SrMgAu2Al2 (P-3m1)

SrMgAu2Al2 was built from SrMgAu2Ga2 (P-3m1) by replacing Ga by Al.

How was it computed?
r2SCAN: meta-GGA DFT, gave the structure
HSE06: hybrid DFT, relaxed for itself
PBEsol: plane-wave DFT, relaxed for itself
HSEsol+SOC: hybrid DFT, relaxed for itself

Computing times, on virtual CPUs of a shared AMD EPYC server
Method | k-points | One run
r2SCAN | 11×11×6 | 49 s on 1 CPU
PBEsol | 11×11×6 | 29 s on 1 CPU
r2SCAN+SOC | 11×11×6 | 79 s on 1 CPU
HSEsol+SOC | 9×9×5 | 87 s on 16 CPUs
HSE06 | 9×9×5 | 37 s on 6 CPUs
One run is the wall time to compute the 6-atom cell from scratch, at fixed geometry with those k-points, plus any analysis of its bands, orbitals and charges, which differs between methods.

HSE06 tends to make a metal's bands too wide and its moments too large, so a GGA is often nearer to measurement. HSEsol+SOC tends to make a metal's bands too wide and its moments too large, so a GGA is often nearer to measurement. HSEsol is HSE06's screened hybrid on PBEsol in place of PBE. The density of states is a broadened average over interpolated bands, and can be 20% or more from the value at the Fermi level itself.

Where are the atoms?
{"space_group": "P-3m1 (No. 164)", "abc_angstrom": [4.459, 4.459, 7.56], "angles": [90, 90, 120], "sites": [["Mg", "1b", 0, 0, 0.5], ["Al", "2d", 0.6667, 0.3333, 0.3165], ["Sr", "1a", 0, 0, 0], ["Au", "2d", 0.3333, 0.6667, 0.3107]]}

What does the calculation predict?
Formation energy (eV/atom): r2SCAN gives −0.639, HSE06 gives −0.593, PBEsol gives −0.595
Volume per atom (Å³): r2SCAN gives 21.70, HSE06 gives 21.84, PBEsol gives 21.28, HSEsol+SOC gives 21.13
Bulk modulus (GPa): HSE06 gives 65, PBEsol gives 68
Density of states at E_F (states/eV per atom): r2SCAN gives 0.31, HSE06 gives 0.29, PBEsol gives 0.36, HSEsol+SOC gives 0.30
Shear modulus (GPa): PBEsol gives 36
Debye temperature from elasticity (K): PBEsol gives 265
Highest phonon at Γ (cm⁻¹): r2SCAN gives 306, HSE06 gives 300, PBEsol gives 305

It has no band gap in r2SCAN, and the states at the Fermi level are mainly Al p. It has none in HSEsol+SOC or HSE06 either. The machine-learned potential SevenNet-0 disagrees on the shear modulus, giving 17 GPa.

What is known of its stability?
At 0 K, r2SCAN finds no imaginary vibration at the zone centre.